Relaxed structures: SiC

Biaxial strain was applied to SiC in the (10-10) plane. Positive strain is tensile. The atoms and the rest of the lattice relaxed, so that the only stress is the imposed one.

SiC (P3m1), -3% biaxial strain in the (10-10) plane, relaxed in PBEsol (GPAW):
{"group": "Cm", "cell": {"a": 5.406, "b": 2.992, "c": 34.247, "beta": 90.0}, "sites": [["C", "2a", 0.0014, 0, 0.0891], ["C", "2a", 0.0015, 0, 0.5177], ["C", "2a", 0.0016, 0, 0.3748], ["C", "2a", 0.0016, 0, 0.8034], ["C", "2a", 0.1538, 0.5, 0.2318], ["C", "2a", 0.1538, 0.5, 0.6604], ["C", "2a", 0.1752, 0.5, 0.0177], ["C", "2a", 0.1753, 0.5, 0.8748], ["C", "2a", 0.1756, 0.5, 0.4461], ["C", "2a", 0.3277, 0, 0.5891], ["C", "2a", 0.3277, 0, 0.1605], ["C", "2a", 0.3278, 0, 0.3034], ["C", "2a", 0.3278, 0, 0.732], ["C", "2a", 0.3493, 0, 0.9461], ["Si", "2a", 0.0045, 0, 0.8574], ["Si", "2a", 0.0046, 0, 0.4288], ["Si", "2a", 0.157, 0.5, 0.2859], ["Si", "2a", 0.157, 0.5, 0.7145], ["Si", "2a", 0.1722, 0.5, 0.0717], ["Si", "2a", 0.1723, 0.5, 0.5002], ["Si", "2a", 0.1783, 0.5, 0.9288], ["Si", "2a", 0.3247, 0, 0.6431], ["Si", "2a", 0.3247, 0, 0.2145], ["Si", "2a", 0.3308, 0, 0.3574], ["Si", "2a", 0.3308, 0, 0.786], ["Si", "2a", 0.346, 0, 0.0002], ["Si", "2a", 0.4985, 0.5, 0.5717], ["Si", "2a", 0.4985, 0.5, 0.1431]]}

SiC (P3m1), -1.5% biaxial strain in the (10-10) plane, relaxed in PBEsol (GPAW):
{"group": "Cm", "cell": {"a": 5.373, "b": 3.038, "c": 34.777, "beta": 90.0}, "sites": [["C", "2a", 0.0006, 0, 0.0892], ["C", "2a", 0.0007, 0, 0.5178], ["C", "2a", 0.0008, 0, 0.8035], ["C", "2a", 0.0008, 0, 0.3749], ["C", "2a", 0.1604, 0.5, 0.2319], ["C", "2a", 0.1604, 0.5, 0.6605], ["C", "2a", 0.1707, 0.5, 0.0178], ["C", "2a", 0.1708, 0.5, 0.8749], ["C", "2a", 0.171, 0.5, 0.4462], ["C", "2a", 0.3306, 0, 0.1606], ["C", "2a", 0.3306, 0, 0.5892], ["C", "2a", 0.3307, 0, 0.7322], ["C", "2a", 0.3307, 0, 0.3035], ["C", "2a", 0.341, 0, 0.9462], ["Si", "2a", 0.0022, 0, 0.8573], ["Si", "2a", 0.0023, 0, 0.4286], ["Si", "2a", 0.162, 0.5, 0.7144], ["Si", "2a", 0.1621, 0.5, 0.2858], ["Si", "2a", 0.1693, 0.5, 0.0716], ["Si", "2a", 0.1694, 0.5, 0.5001], ["Si", "2a", 0.1723, 0.5, 0.9286], ["Si", "2a", 0.3292, 0, 0.2143], ["Si", "2a", 0.3292, 0, 0.643], ["Si", "2a", 0.3321, 0, 0.7859], ["Si", "2a", 0.3322, 0, 0.3573], ["Si", "2a", 0.3394, 0, 0.0001], ["Si", "2a", 0.4992, 0.5, 0.143], ["Si", "2a", 0.4993, 0.5, 0.5716]]}

SiC (P3m1), +1.5% biaxial strain in the (10-10) plane, relaxed in PBEsol (GPAW):
{"group": "Cm", "cell": {"a": 5.315, "b": 3.131, "c": 35.836, "beta": 90.0}, "sites": [["C", "2a", 0.0005, 0, 0.0893], ["C", "2a", 0.0007, 0, 0.8037], ["C", "2a", 0.0007, 0, 0.518], ["C", "2a", 0.0008, 0, 0.375], ["C", "2a", 0.1642, 0.5, 0.1607], ["C", "2a", 0.1643, 0.5, 0.5894], ["C", "2a", 0.1643, 0.5, 0.7323], ["C", "2a", 0.1644, 0.5, 0.3037], ["C", "2a", 0.1734, 0.5, 0.9464], ["C", "2a", 0.3278, 0, 0.232], ["C", "2a", 0.3278, 0, 0.6607], ["C", "2a", 0.3369, 0, 0.018], ["C", "2a", 0.337, 0, 0.8751], ["C", "2a", 0.3373, 0, 0.4464], ["Si", "2a", 0.0019, 0, 0.8571], ["Si", "2a", 0.0021, 0, 0.4285], ["Si", "2a", 0.1629, 0.5, 0.2142], ["Si", "2a", 0.163, 0.5, 0.6428], ["Si", "2a", 0.1656, 0.5, 0.7857], ["Si", "2a", 0.1657, 0.5, 0.3571], ["Si", "2a", 0.172, 0.5, 0], ["Si", "2a", 0.3292, 0, 0.7143], ["Si", "2a", 0.3293, 0, 0.2856], ["Si", "2a", 0.3356, 0, 0.0714], ["Si", "2a", 0.3358, 0, 0.5], ["Si", "2a", 0.3382, 0, 0.9285], ["Si", "2a", 0.4993, 0.5, 0.1428], ["Si", "2a", 0.4994, 0.5, 0.5714]]}

SiC (P3m1), +3% biaxial strain in the (10-10) plane, relaxed in PBEsol (GPAW):
{"group": "Cm", "cell": {"a": 5.29, "b": 3.177, "c": 36.366, "beta": 90.0}, "sites": [["C", "2a", 0.0008, 0, 0.0894], ["C", "2a", 0.0012, 0, 0.8037], ["C", "2a", 0.0014, 0, 0.518], ["C", "2a", 0.0017, 0, 0.3751], ["C", "2a", 0.1619, 0.5, 0.1608], ["C", "2a", 0.1622, 0.5, 0.5894], ["C", "2a", 0.1622, 0.5, 0.7324], ["C", "2a", 0.1624, 0.5, 0.3037], ["C", "2a", 0.1794, 0.5, 0.9464], ["C", "2a", 0.3228, 0, 0.2321], ["C", "2a", 0.3229, 0, 0.6607], ["C", "2a", 0.3399, 0, 0.018], ["C", "2a", 0.3402, 0, 0.8751], ["C", "2a", 0.3409, 0, 0.4464], ["Si", "2a", 0.0035, 0, 0.8571], ["Si", "2a", 0.0041, 0, 0.4284], ["Si", "2a", 0.1596, 0.5, 0.2141], ["Si", "2a", 0.1597, 0.5, 0.6427], ["Si", "2a", 0.1646, 0.5, 0.7857], ["Si", "2a", 0.1649, 0.5, 0.3571], ["Si", "2a", 0.1766, 0.5, 0.9999], ["Si", "2a", 0.3256, 0, 0.7142], ["Si", "2a", 0.3257, 0, 0.2856], ["Si", "2a", 0.3375, 0, 0.0714], ["Si", "2a", 0.3381, 0, 0.4999], ["Si", "2a", 0.3426, 0, 0.9284], ["Si", "2a", 0.4986, 0.5, 0.1428], ["Si", "2a", 0.4989, 0.5, 0.5714]]}

SiC (P3m1), +3% biaxial strain in the (10-10) plane, other dimensions held, relaxed in PBEsol (GPAW):
{"group": "Cm", "cell": {"a": 5.343, "b": 3.177, "c": 36.366, "beta": 90.0}, "sites": [["C", "2a", 0.0006, 0, 0.9106], ["C", "2a", 0.0009, 0, 0.1963], ["C", "2a", 0.001, 0, 0.482], ["C", "2a", 0.0011, 0, 0.6249], ["C", "2a", 0.1632, 0.5, 0.8393], ["C", "2a", 0.1634, 0.5, 0.4106], ["C", "2a", 0.1635, 0.5, 0.2677], ["C", "2a", 0.1636, 0.5, 0.6963], ["C", "2a", 0.1759, 0.5, 0.0536], ["C", "2a", 0.3258, 0, 0.7679], ["C", "2a", 0.3258, 0, 0.3393], ["C", "2a", 0.3381, 0, 0.982], ["C", "2a", 0.3383, 0, 0.1249], ["C", "2a", 0.3387, 0, 0.5536], ["Si", "2a", 0.0026, 0, 0.1429], ["Si", "2a", 0.0029, 0, 0.5715], ["Si", "2a", 0.1615, 0.5, 0.7859], ["Si", "2a", 0.1616, 0.5, 0.3572], ["Si", "2a", 0.1652, 0.5, 0.2143], ["Si", "2a", 0.1654, 0.5, 0.6429], ["Si", "2a", 0.1738, 0.5, 0], ["Si", "2a", 0.3278, 0, 0.2857], ["Si", "2a", 0.3279, 0, 0.7144], ["Si", "2a", 0.3363, 0, 0.9286], ["Si", "2a", 0.3366, 0, 0.5], ["Si", "2a", 0.3401, 0, 0.0715], ["Si", "2a", 0.4989, 0.5, 0.8572], ["Si", "2a", 0.4991, 0.5, 0.4286]]}
